Relaxed structures: Sc6Al2N

One point defect at a time was put into Sc6Al2N: Sc vacancy; H interstitial. The perfect cell has 36 atoms. Its lattice was held, and the atoms relaxed.

A neutral Sc vacancy in Sc6Al2N (Fm-3m), 36-atom cell, relaxed in r2SCAN:
{"group": "P4mm", "cell": {"a": 8.867, "c": 8.867}, "sites": [["Al", "4d", 0.243, 0.243, 0.7499], ["Al", "4d", 0.2515, 0.2515, 0.2507], ["N", "1a", 0, 0, 0.0026], ["N", "1b", 0.5, 0.5, 0.0113], ["N", "2c", 0, 0.5, 0.4971], ["Sc", "1a", 0, 0, 0.2458], ["Sc", "1a", 0, 0, 0.756], ["Sc", "1b", 0.5, 0.5, 0.251], ["Sc", "2c", 0, 0.5, 0.2531], ["Sc", "2c", 0, 0.5, 0.7442], ["Sc", "4e", 0, 0.2462, 0.9997], ["Sc", "4e", 0, 0.255, 0.5002], ["Sc", "4f", 0.2473, 0.5, 0.5108], ["Sc", "4f", 0.2604, 0.5, 0.9861]]}

A neutral Sc vacancy in Sc6Al2N (Fm-3m), 36-atom cell, relaxed in PBEsol:
{"group": "P4mm", "cell": {"a": 8.783, "c": 8.783}, "sites": [["Al", "4d", 0.2434, 0.2434, 0.7501], ["Al", "4d", 0.2516, 0.2516, 0.2507], ["N", "1a", 0, 0, 0.0023], ["N", "1b", 0.5, 0.5, 0.0101], ["N", "2c", 0, 0.5, 0.497], ["Sc", "1a", 0, 0, 0.2457], ["Sc", "1a", 0, 0, 0.7558], ["Sc", "1b", 0.5, 0.5, 0.2508], ["Sc", "2c", 0, 0.5, 0.2531], ["Sc", "2c", 0, 0.5, 0.7439], ["Sc", "4e", 0, 0.2464, 0.9998], ["Sc", "4e", 0, 0.255, 0.4999], ["Sc", "4f", 0.2474, 0.5, 0.5108], ["Sc", "4f", 0.26, 0.5, 0.9868]]}

A neutral H interstitial in Sc6Al2N (Fm-3m), 36-atom cell, relaxed in r2SCAN:
{"group": "Pm-3m", "cell": {"a": 8.867}, "sites": [["Al", "8g", 0.2504, 0.2504, 0.2504], ["H", "1b", 0.5, 0.5, 0.5], ["N", "1a", 0, 0, 0], ["N", "3c", 0, 0.5, 0.5], ["Sc", "6e", 0, 0, 0.2453], ["Sc", "6f", 0.2456, 0.5, 0.5], ["Sc", "12h", 0, 0.2552, 0.5]]}

A neutral H interstitial in Sc6Al2N (Fm-3m), 36-atom cell, relaxed in PBEsol:
{"group": "Pm-3m", "cell": {"a": 8.783}, "sites": [["Al", "8g", 0.2503, 0.2503, 0.2503], ["H", "1b", 0.5, 0.5, 0.5], ["N", "1a", 0, 0, 0], ["N", "3c", 0, 0.5, 0.5], ["Sc", "6e", 0, 0, 0.2452], ["Sc", "6f", 0.2452, 0.5, 0.5], ["Sc", "12h", 0, 0.2551, 0.5]]}
